Relaxed structures: In3GaP4

Biaxial strain was applied to In3GaP4 in the (001) plane. Positive strain is tensile. Indices refer to the conventional cell of the ordered crystal (Cm). On the hexagonal axes of the simpler crystal in which Ga and In aren't told apart, (001) is of the type {10-11}. The atoms and the rest of the lattice relaxed, so that the only stress is the imposed one.

In3GaP4 (Cm), -1.5% biaxial strain in the (001) plane, relaxed in PBE (VASP):
{"group": "Cm", "cell": {"a": 15.087, "b": 4.062, "c": 7.18, "beta": 116.88}, "sites": [["Ga", "2a", 0.4997, 0.5, 0.6643], ["In", "2a", 0.0005, 0.5, 0.1703], ["In", "2a", 0.2454, 0.5, 0.0809], ["In", "2a", 0.2536, 0, 0.5881], ["P", "2a", 0.0546, 0.5, 0.8754], ["P", "2a", 0.0631, 0, 0.4116], ["P", "2a", 0.3122, 0, 0.9784], ["P", "2a", 0.321, 0.5, 0.4812]]}

In3GaP4 (Cm), -0.75% biaxial strain in the (001) plane, relaxed in PBE (VASP):
{"group": "Cm", "cell": {"a": 15.202, "b": 4.093, "c": 7.164, "beta": 117.28}, "sites": [["Ga", "2a", 0.4996, 0.5, 0.6638], ["In", "2a", 0.0004, 0.5, 0.1698], ["In", "2a", 0.2455, 0.5, 0.0801], ["In", "2a", 0.2535, 0, 0.5875], ["P", "2a", 0.0548, 0.5, 0.8751], ["P", "2a", 0.0631, 0, 0.411], ["P", "2a", 0.3121, 0, 0.98], ["P", "2a", 0.3209, 0.5, 0.4828]]}

In3GaP4 (Cm), +0.75% biaxial strain in the (001) plane, relaxed in PBE (VASP):
{"group": "Cm", "cell": {"a": 15.312, "b": 4.155, "c": 7.132, "beta": 117.21}, "sites": [["Ga", "2a", 0.4995, 0.5, 0.3365], ["In", "2a", 0.0002, 0.5, 0.8317], ["In", "2a", 0.2456, 0.5, 0.4125], ["In", "2a", 0.2535, 0, 0.9205], ["P", "2a", 0.0551, 0.5, 0.2357], ["P", "2a", 0.0631, 0, 0.7166], ["P", "2a", 0.3122, 0, 0.6408], ["P", "2a", 0.3209, 0.5, 0.1556]]}

In3GaP4 (Cm), +1.5% biaxial strain in the (001) plane, relaxed in PBE (VASP):
{"group": "Cm", "cell": {"a": 15.276, "b": 4.186, "c": 7.116, "beta": 116.53}, "sites": [["Ga", "2a", 0.4995, 0.5, 0.337], ["In", "2a", 0, 0.5, 0.832], ["In", "2a", 0.2457, 0.5, 0.4132], ["In", "2a", 0.2534, 0, 0.9209], ["P", "2a", 0.0552, 0.5, 0.2364], ["P", "2a", 0.063, 0, 0.7173], ["P", "2a", 0.3122, 0, 0.6391], ["P", "2a", 0.3209, 0.5, 0.1539]]}

In3GaP4 (Cm), +1.5% biaxial strain in the (001) plane, other dimensions held, relaxed in PBE (VASP):
{"group": "Cm", "cell": {"a": 15.423, "b": 4.186, "c": 7.171, "beta": 117.15}, "sites": [["Ga", "2a", 0.4995, 0.5, 0.3366], ["In", "2a", 0.2459, 0.5, 0.4128], ["In", "2a", 0.2534, 0, 0.9203], ["In", "2a", 0.5, 0, 0.8315], ["P", "2a", 0.0553, 0.5, 0.236], ["P", "2a", 0.063, 0, 0.7169], ["P", "2a", 0.3122, 0, 0.6407], ["P", "2a", 0.3208, 0.5, 0.1552]]}
